Trigonal Cd5Zn2S6Se from first principles

The starting structure is that of CdS (F-43m), with 2/7 of the Cd replaced by Zn and 1/7 of the S replaced by Se in one ordered arrangement.

r2SCAN: meta-GGA DFT (VASP), gave the structure
HSE06: hybrid DFT (VASP), at the r2SCAN geometry
PBEsol: plane-wave DFT (VASP), relaxed for itself

Computing times, on virtual CPUs of a shared Intel Xeon server
Method | k-points | One run
r2SCAN (VASP) | 7×7×7 | 5.2 min on 16 CPUs
PBEsol (VASP) | 7×7×7 | 2.5 min on 6 CPUs
HSE06 (VASP) | 4×4×4 | 36 min on 16 CPUs
One run is the wall time to compute the 14-atom cell from scratch, at fixed geometry with those k-points, plus any analysis of its bands, orbitals and charges, which differs between methods.

The formation energy's elemental references include the S8 molecule.

Property | Method and value
Band gap (eV) | r2SCAN gives 1.58, HSE06 gives 2.17, PBEsol gives 1.04
Formation energy (eV/atom) | r2SCAN gives −0.815, PBEsol gives −0.641
Volume per atom (Å³) | r2SCAN gives 24.18, PBEsol gives 23.63
Harmonic-mean electron mass (m_e) | r2SCAN gives 0.153, PBEsol gives 0.115

In r2SCAN the gap is direct; the valence edge is mainly S p and Se p; the conduction edge is mainly S s and Cd s.

At 0 K, the machine-learned potential PET-OMAD-S finds no imaginary vibration in a supercell of 56 atoms.

data_Cd5Zn2S6Se
_symmetry_space_group_name_H-M 'R3m'
_symmetry_Int_Tables_number 160
_cell_length_a 4.08
_cell_length_b 4.08
_cell_length_c 70.452
_cell_angle_alpha 90
_cell_angle_beta 90
_cell_angle_gamma 120
loop_
_atom_site_label
_atom_site_fract_x
_atom_site_fract_y
_atom_site_fract_z
S1 0 0 0.032
S2 0 0 0.7476
S3 0 0 0.4633
S4 0 0 0.1791
S5 0 0 0.6072
S6 0 0 0.3231
Zn1 0 0 0.999
Zn2 0 0 0.5743
Se1 0 0 0.8965
Cd1 0 0 0.7116
Cd2 0 0 0.4274
Cd3 0 0 0.1431
Cd4 0 0 0.8589
Cd5 0 0 0.2869